Relaxed structures: FeP

Shear strain was applied to FeP between [010] and [001]. The strain is the decrease of the right angle between them, in hundredths of a radian. Only the atoms relaxed in the strained cells.

FeP (Pnma), spin-polarized, relaxed in PBEsol (GPAW):
{"group": "Pnma", "cell": {"a": 5.122, "b": 3.023, "c": 5.733}, "sites": [["Fe", "4c", 0.0017, 0.25, 0.7985], ["P", "4c", 0.1905, 0.25, 0.4331]]}

FeP (Pnma), +1.12% shear strain between [010] and [001], spin-polarized, relaxed in PBEsol (GPAW):
{"group": "P2_1/c", "cell": {"a": 3.023, "b": 5.121, "c": 6.451, "beta": 117.3}, "sites": [["Fe", "4e", 0.4521, 0.5017, 0.7015], ["P", "4e", 0.1813, 0.1905, 0.4331]]}

FeP (Pnma), +2.25% shear strain between [010] and [001], spin-polarized, relaxed in PBEsol (GPAW):
{"group": "P2_1/c", "cell": {"a": 3.023, "b": 5.121, "c": 6.421, "beta": 116.79}, "sites": [["Fe", "4e", 0.0473, 0.0017, 0.7985], ["P", "4e", 0.3204, 0.6906, 0.0669]]}

FeP (Pnma), +3.38% shear strain between [010] and [001], spin-polarized, relaxed in PBEsol (GPAW):
{"group": "P2_1/c", "cell": {"a": 3.023, "b": 5.121, "c": 6.391, "beta": 116.28}, "sites": [["Fe", "4e", 0.0466, 0.0016, 0.7985], ["P", "4e", 0.3222, 0.6906, 0.0669]]}
